Relaxed structures: Ba4SeTe3

Biaxial strain was applied to Ba4SeTe3 in the (001) plane. Positive strain is tensile. Indices refer to the conventional cell of the ordered crystal (Pmmm). On the cubic axes of the simpler crystal in which Se and Te aren't told apart, (001) is of the type {110}. The atoms and the rest of the lattice relaxed, so that the only stress is the imposed one.

Ba4SeTe3 (Pmmm), -0.8% biaxial strain in the (001) plane, relaxed in r2SCAN (our DFT code):
{"group": "Pmmm", "cell": {"a": 4.873, "b": 6.919, "c": 9.917}, "sites": [["Ba", "1a", 0, 0, 0], ["Ba", "1c", 0, 0, 0.5], ["Ba", "2t", 0.5, 0.5, 0.2628], ["Se", "1g", 0, 0.5, 0.5], ["Te", "1e", 0, 0.5, 0], ["Te", "2s", 0.5, 0, 0.252]]}

Ba4SeTe3 (Pmmm), -0.8% biaxial strain in the (001) plane, relaxed in PBEsol (our DFT code):
{"group": "Pmmm", "cell": {"a": 4.792, "b": 6.805, "c": 9.755}, "sites": [["Ba", "1a", 0, 0, 0], ["Ba", "1c", 0, 0, 0.5], ["Ba", "2t", 0.5, 0.5, 0.2628], ["Se", "1g", 0, 0.5, 0.5], ["Te", "1e", 0, 0.5, 0], ["Te", "2s", 0.5, 0, 0.2516]]}

Ba4SeTe3 (Pmmm), -0.8% biaxial strain in the (001) plane, relaxed in LDA (GPAW):
{"group": "Pmmm", "cell": {"a": 4.749, "b": 6.741, "c": 9.666}, "sites": [["Ba", "1a", 0, 0, 0], ["Ba", "1c", 0, 0, 0.5], ["Ba", "2t", 0.5, 0.5, 0.2626], ["Se", "1g", 0, 0.5, 0.5], ["Te", "1e", 0, 0.5, 0], ["Te", "2s", 0.5, 0, 0.2514]]}

Ba4SeTe3 (Pmmm), -0.8% biaxial strain in the (001) plane, relaxed in r2SCAN+D4 (our DFT code):
{"group": "Pmmm", "cell": {"a": 4.856, "b": 6.895, "c": 9.884}, "sites": [["Ba", "1a", 0, 0, 0], ["Ba", "1c", 0, 0, 0.5], ["Ba", "2t", 0.5, 0.5, 0.2629], ["Se", "1g", 0, 0.5, 0.5], ["Te", "1e", 0, 0.5, 0], ["Te", "2s", 0.5, 0, 0.252]]}

Ba4SeTe3 (Pmmm), -1.6% biaxial strain in the (001) plane, relaxed in r2SCAN (our DFT code):
{"group": "Pmmm", "cell": {"a": 4.834, "b": 6.864, "c": 9.976}, "sites": [["Ba", "1a", 0, 0, 0], ["Ba", "1c", 0, 0, 0.5], ["Ba", "2t", 0.5, 0.5, 0.2629], ["Se", "1g", 0, 0.5, 0.5], ["Te", "1e", 0, 0.5, 0], ["Te", "2s", 0.5, 0, 0.252]]}

Ba4SeTe3 (Pmmm), -1.6% biaxial strain in the (001) plane, relaxed in PBEsol (our DFT code):
{"group": "Pmmm", "cell": {"a": 4.753, "b": 6.75, "c": 9.815}, "sites": [["Ba", "1a", 0, 0, 0], ["Ba", "1c", 0, 0, 0.5], ["Ba", "2t", 0.5, 0.5, 0.2628], ["Se", "1g", 0, 0.5, 0.5], ["Te", "1e", 0, 0.5, 0], ["Te", "2s", 0.5, 0, 0.2516]]}

Ba4SeTe3 (Pmmm), -1.6% biaxial strain in the (001) plane, relaxed in LDA (GPAW):
{"group": "Pmmm", "cell": {"a": 4.71, "b": 6.687, "c": 9.726}, "sites": [["Ba", "1a", 0, 0, 0], ["Ba", "1c", 0, 0, 0.5], ["Ba", "2t", 0.5, 0.5, 0.2627], ["Se", "1g", 0, 0.5, 0.5], ["Te", "1e", 0, 0.5, 0], ["Te", "2s", 0.5, 0, 0.2513]]}

Ba4SeTe3 (Pmmm), -2.4% biaxial strain in the (001) plane, relaxed in r2SCAN (our DFT code):
{"group": "Pmmm", "cell": {"a": 4.795, "b": 6.808, "c": 10.036}, "sites": [["Ba", "1a", 0, 0, 0], ["Ba", "1c", 0, 0, 0.5], ["Ba", "2t", 0.5, 0.5, 0.2629], ["Se", "1g", 0, 0.5, 0.5], ["Te", "1e", 0, 0.5, 0], ["Te", "2s", 0.5, 0, 0.2519]]}

Ba4SeTe3 (Pmmm), -2.4% biaxial strain in the (001) plane, relaxed in PBEsol (our DFT code):
{"group": "Pmmm", "cell": {"a": 4.714, "b": 6.695, "c": 9.876}, "sites": [["Ba", "1a", 0, 0, 0], ["Ba", "1c", 0, 0, 0.5], ["Ba", "2t", 0.5, 0.5, 0.2629], ["Se", "1g", 0, 0.5, 0.5], ["Te", "1e", 0, 0.5, 0], ["Te", "2s", 0.5, 0, 0.2515]]}

Ba4SeTe3 (Pmmm), -2.4% biaxial strain in the (001) plane, relaxed in LDA (GPAW):
{"group": "Pmmm", "cell": {"a": 4.672, "b": 6.633, "c": 9.787}, "sites": [["Ba", "1a", 0, 0, 0], ["Ba", "1c", 0, 0, 0.5], ["Ba", "2t", 0.5, 0.5, 0.2627], ["Se", "1g", 0, 0.5, 0.5], ["Te", "1e", 0, 0.5, 0], ["Te", "2s", 0.5, 0, 0.2513]]}

Ba4SeTe3 (Pmmm), -2.4% biaxial strain in the (001) plane, relaxed in r2SCAN+D4 (our DFT code):
{"group": "Pmmm", "cell": {"a": 4.778, "b": 6.784, "c": 10.004}, "sites": [["Ba", "1a", 0, 0, 0], ["Ba", "1c", 0, 0, 0.5], ["Ba", "2t", 0.5, 0.5, 0.2629], ["Se", "1g", 0, 0.5, 0.5], ["Te", "1e", 0, 0.5, 0], ["Te", "2s", 0.5, 0, 0.2519]]}

Ba4SeTe3 (Pmmm), -2.4% biaxial strain in the (001) plane, other dimensions held, relaxed in r2SCAN (our DFT code):
{"group": "Pmmm", "cell": {"a": 4.795, "b": 6.808, "c": 9.858}, "sites": [["Ba", "1a", 0, 0, 0], ["Ba", "1c", 0, 0, 0.5], ["Ba", "2t", 0.5, 0.5, 0.2629], ["Se", "1g", 0, 0.5, 0.5], ["Te", "1e", 0, 0.5, 0], ["Te", "2s", 0.5, 0, 0.2517]]}

Ba4SeTe3 (Pmmm), -2.4% biaxial strain in the (001) plane, other dimensions held, relaxed in PBEsol (our DFT code):
{"group": "Pmmm", "cell": {"a": 4.714, "b": 6.695, "c": 9.696}, "sites": [["Ba", "1a", 0, 0, 0], ["Ba", "1c", 0, 0, 0.5], ["Ba", "2t", 0.5, 0.5, 0.2628], ["Se", "1g", 0, 0.5, 0.5], ["Te", "1e", 0, 0.5, 0], ["Te", "2s", 0.5, 0, 0.2513]]}

Ba4SeTe3 (Pmmm), -2.4% biaxial strain in the (001) plane, other dimensions held, relaxed in LDA (GPAW):
{"group": "Pmmm", "cell": {"a": 4.672, "b": 6.633, "c": 9.608}, "sites": [["Ba", "1a", 0, 0, 0], ["Ba", "1c", 0, 0, 0.5], ["Ba", "2t", 0.5, 0.5, 0.2626], ["Se", "1g", 0, 0.5, 0.5], ["Te", "1e", 0, 0.5, 0], ["Te", "2s", 0.5, 0, 0.2511]]}

Ba4SeTe3 (Pmmm), -2.4% biaxial strain in the (001) plane, other dimensions held, relaxed in r2SCAN+D4 (our DFT code):
{"group": "Pmmm", "cell": {"a": 4.778, "b": 6.784, "c": 9.824}, "sites": [["Ba", "1a", 0, 0, 0], ["Ba", "1c", 0, 0, 0.5], ["Ba", "2t", 0.5, 0.5, 0.2629], ["Se", "1g", 0, 0.5, 0.5], ["Te", "1e", 0, 0.5, 0], ["Te", "2s", 0.5, 0, 0.2517]]}
